Relaxed structures: LaSbTe

The outermost plane of Te on both faces of a (100) film of LaSbTe was replaced by P, Cl or I. The film has 12 atoms in its cell. They relaxed, at the in-plane lattice that an earlier step gave it.

A (100) film of LaSbTe, about 9 Å thick (on the ordered crystal's own axes), relaxed in PBEsol (GPAW):
12
Lattice="4.3617 0 0 0 9.4774 0 0 0 19.5425" pbc="T T F"
Te 0 3.595 6.193
Sb 2.181 9.279 6.62
La 0 6.582 6.886
La 2.181 2.675 8.298
Sb 0 9.383 8.559
Te 2.181 5.955 8.965
Te 0 3.522 10.578
Sb 2.181 0.095 10.984
La 0 6.803 11.244
La 2.181 2.895 12.656
Sb 0 0.198 12.922
Te 2.181 5.882 13.35

A (100) film of LaSbTe, about 9 Å thick (on the ordered crystal's own axes), with P for the outermost Te, relaxed in PBEsol (GPAW):
12
Lattice="4.3617 0 0 0 9.4774 0 0 0 20.1612" pbc="T T F"
Sb 2.181 9.286 6.909
P 0 3.77 6.96
La 0 6.487 7.201
La 2.181 2.795 8.477
Sb 0 9.371 8.83
Te 2.181 6.016 9.293
Te 0 3.462 10.869
Sb 2.181 0.106 11.332
La 0 6.683 11.684
La 2.181 2.99 12.961
P 2.181 5.707 13.202
Sb 0 0.191 13.252
